Relaxed structures: GeSc2Se2Te2

In GeSc2Se2Te2, every Sc atom was replaced by Ga or Sb. Each began in the structure of GeSc2Se2Te2, and the atoms and the lattice relaxed within its symmetry.

GeGa2Se2Te2 (I-4m2), unstable to distortion according to a learned potential, relaxed in LDA (VASP):
{"group": "I-4m2", "cell": {"a": 5.638, "c": 10.262}, "sites": [["Ga", "2b", 0, 0, 0.5], ["Ga", "2d", 0, 0.5, 0.75], ["Ge", "2a", 0, 0, 0], ["Se", "4e", 0, 0, 0.2526], ["Te", "4f", 0, 0.5, 0.011]]}

GeSb2Se2Te2 (I-4m2), unstable to distortion according to a learned potential, relaxed in LDA (VASP):
{"group": "I-4m2", "cell": {"a": 5.845, "c": 11.073}, "sites": [["Ge", "2a", 0, 0, 0], ["Sb", "2b", 0, 0, 0.5], ["Sb", "2d", 0, 0.5, 0.75], ["Se", "4e", 0, 0, 0.2456], ["Te", "4f", 0, 0.5, 0.0251]]}

GeGa2Se2Te2 (I-4m2), held on the lattice of GeSc2Se2Te2, relaxed in r2SCAN (VASP):
{"group": "I-4m2", "cell": {"a": 5.783, "c": 10.977}, "sites": [["Ga", "2b", 0, 0, 0.5], ["Ga", "2d", 0, 0.5, 0.75], ["Ge", "2a", 0, 0, 0], ["Se", "4e", 0, 0, 0.2544], ["Te", "4f", 0, 0.5, 0.5054]]}

GeGa2Se2Te2 (I-4m2), held on the lattice of GeSc2Se2Te2, relaxed in LDA (VASP):
{"group": "I-4m2", "cell": {"a": 5.659, "c": 10.728}, "sites": [["Ga", "2b", 0, 0, 0.5], ["Ga", "2d", 0, 0.5, 0.75], ["Ge", "2a", 0, 0, 0], ["Se", "4e", 0, 0, 0.2527], ["Te", "4f", 0, 0.5, 0.0012]]}
